Monoclinic Cd2Sn2NAs3 from first principles

Cd2Sn2NAs3 was derived from Cd2Sn2PAs3 (C2) by replacing P by N.

How was it computed?
Our DFT code relaxed the cell in PBEsol, with our DFT code's soft PAW datasets, plane waves to 420 eV, Gaussian smearing of 0.02 eV. A copy was also relaxed with the machine-learned potential PET-OMat-S+D3(BJ) and r2SCAN (our DFT code).

Computing times, on virtual CPUs of a shared AMD EPYC server
Method | k-points | One run
PBEsol (our DFT code) | 5×5×5 | 79 s on 1 CPU
r2SCAN (our DFT code) | 5×5×5 | 72 s on 1 CPU
r2SCANh (our DFT code) | 3×3×3 | 2.7 min on 2 CPUs
HSE06 (VASP) | 3×3×3 | not given
PET-OMat-S+D3(BJ) | n/a | under 1 s on 1 CPU
One run is the wall time to compute the 8-atom cell from scratch, at fixed geometry with those k-points, plus any analysis of its bands, orbitals and charges, which differs between methods. Semilocal runs correct the energies, forces and stresses of r2SCANh (our DFT code) and HSE06 (VASP) for a coarse k-mesh, and a single run's time leaves them out.

What does the calculation predict?
Formation energy (eV/atom): PBEsol gives 0.033, PET-OMat-S+D3(BJ) gives 0.033, r2SCAN gives −0.052
Volume per atom (Å³): PBEsol gives 24.09, PET-OMat-S+D3(BJ) gives 24.45, r2SCAN gives 24.47
Bulk modulus (GPa): PBEsol gives 65, PET-OMat-S+D3(BJ) gives 61, r2SCAN gives 66
Shear modulus (GPa): PBEsol gives 25, PET-OMat-S+D3(BJ) gives 24, r2SCAN gives 27

It has no band gap in PBEsol.

What is known of its stability?
At 0 K, PBEsol finds no imaginary vibration at the zone centre. In PBEsol it is unstable against its elements.

Where are the atoms?
The crystal is monoclinic (C2). Its primitive cell in JSON:
{"lattice_angstrom": [[6.2527, -2.9572, 0.0396], [6.2527, 2.9572, 0.0396], [-2.5352, 0.0, 5.1956]], "species": ["N", "As", "As", "As", "Cd", "Cd", "Sn", "Sn"], "fractional": [[0.7286, 0.2714, 0.5], [0.27, 0.73, 0.0], [0.5168, 0.9816, 0.7597], [0.0184, 0.4832, 0.2403], [0.0787, 0.1348, 0.8142], [0.8652, 0.9213, 0.1858], [0.6556, 0.5765, 0.3934], [0.4235, 0.3444, 0.6066]]}